Relaxed structures: Si4GeSn3

One point defect at a time was put into Si4GeSn3: Si vacancy (site 3 of 4); Ge-on-Si antisite (site 3 of 4). The perfect cell has 32 atoms. Its lattice was held, and the atoms relaxed.

Si4GeSn3 (P3m1), relaxed in PBEsol (VASP):
{"group": "P3m1", "cell": {"a": 4.156, "c": 13.62}, "sites": [["Ge", "1c", "2/3", "1/3", 0.8577], ["Si", "1a", 0, 0, 0.0815], ["Si", "1a", 0, 0, 0.5956], ["Si", "1a", 0, 0, 0.9097], ["Si", "1b", "1/3", "2/3", 0.3391], ["Sn", "1a", 0, 0, 0.4058], ["Sn", "1b", "1/3", "2/3", 0.1483], ["Sn", "1c", "2/3", "1/3", 0.6622]]}

A neutral Si vacancy (site 3 of 4) in Si4GeSn3 (P3m1), 32-atom cell, relaxed in r2SCAN (VASP):
{"group": "P3m1", "cell": {"a": 8.332, "c": 13.666}, "sites": [["Ge", "1c", "2/3", "1/3", 0.1371], ["Ge", "3d", 0.1642, 0.3285, 0.1332], ["Si", "1a", 0, 0, 0.0672], ["Si", "1a", 0, 0, 0.3988], ["Si", "1b", "1/3", "2/3", 0.6562], ["Si", "3d", 0.0008, 0.5004, 0.3984], ["Si", "3d", 0.0013, 0.5007, 0.0849], ["Si", "3d", 0.3331, 0.1666, 0.6585], ["Si", "3d", 0.5002, 0.0004, 0.9139], ["Sn", "1a", 0, 0, 0.5889], ["Sn", "1b", "1/3", "2/3", 0.8472], ["Sn", "1c", "2/3", "1/3", 0.333], ["Sn", "3d", 0.0003, 0.5001, 0.5898], ["Sn", "3d", 0.1659, 0.3318, 0.3311], ["Sn", "3d", 0.3194, 0.1597, 0.8507]]}

A neutral Si vacancy (site 3 of 4) in Si4GeSn3 (P3m1), 32-atom cell, relaxed in PBEsol (VASP):
{"group": "P3m1", "cell": {"a": 8.311, "c": 13.62}, "sites": [["Ge", "1c", "2/3", "1/3", 0.1365], ["Ge", "3d", 0.164, 0.328, 0.1316], ["Si", "1a", 0, 0, 0.063], ["Si", "1a", 0, 0, 0.398], ["Si", "1b", "1/3", "2/3", 0.6575], ["Si", "3d", 0.0008, 0.5004, 0.3988], ["Si", "3d", 0.0013, 0.5006, 0.0844], ["Si", "3d", 0.3318, 0.1659, 0.6601], ["Si", "3d", 0.5014, 0.0028, 0.9127], ["Sn", "1a", 0, 0, 0.588], ["Sn", "1b", "1/3", "2/3", 0.8489], ["Sn", "1c", "2/3", "1/3", 0.3327], ["Sn", "3d", 0.0001, 0.5, 0.5908], ["Sn", "3d", 0.1659, 0.3319, 0.3301], ["Sn", "3d", 0.3076, 0.1538, 0.8532]]}

A neutral Ge-on-Si antisite (site 3 of 4) in Si4GeSn3 (P3m1), 32-atom cell, relaxed in r2SCAN (VASP):
{"group": "P3m1", "cell": {"a": 8.332, "c": 13.666}, "sites": [["Ge", "1a", 0, 0, 0.09], ["Ge", "1c", "2/3", "1/3", 0.1431], ["Ge", "3d", 0.1691, 0.3382, 0.1436], ["Si", "1a", 0, 0, 0.404], ["Si", "1a", 0, 0, 0.9154], ["Si", "1b", "1/3", "2/3", 0.6609], ["Si", "3d", 0, 0.5, 0.9184], ["Si", "3d", 0.0002, 0.5001, 0.0897], ["Si", "3d", 0.3335, 0.1668, 0.6604], ["Si", "3d", 0.5, 0.0001, 0.4049], ["Sn", "1a", 0, 0, 0.594], ["Sn", "1b", "1/3", "2/3", 0.8516], ["Sn", "1c", "2/3", "1/3", 0.3385], ["Sn", "3d", 0, 0.5, 0.5943], ["Sn", "3d", 0.167, 0.3341, 0.3386], ["Sn", "3d", 0.3341, 0.167, 0.851]]}

A neutral Ge-on-Si antisite (site 3 of 4) in Si4GeSn3 (P3m1), 32-atom cell, relaxed in PBEsol (VASP):
{"group": "P3m1", "cell": {"a": 8.311, "c": 13.62}, "sites": [["Ge", "1a", 0, 0, 0.0905], ["Ge", "1c", "2/3", "1/3", 0.1427], ["Ge", "3d", 0.1691, 0.3381, 0.1433], ["Si", "1a", 0, 0, 0.4039], ["Si", "1a", 0, 0, 0.9155], ["Si", "1b", "1/3", "2/3", 0.661], ["Si", "3d", 0.0002, 0.5001, 0.0903], ["Si", "3d", 0.3335, 0.1668, 0.6604], ["Si", "3d", 0.5, 0, 0.9185], ["Si", "3d", 0.5001, 0.0001, 0.4048], ["Sn", "1a", 0, 0, 0.5939], ["Sn", "1b", "1/3", "2/3", 0.8518], ["Sn", "1c", "2/3", "1/3", 0.3382], ["Sn", "3d", 0.0001, 0.5, 0.5942], ["Sn", "3d", 0.1671, 0.3341, 0.3384], ["Sn", "3d", 0.3341, 0.167, 0.851]]}
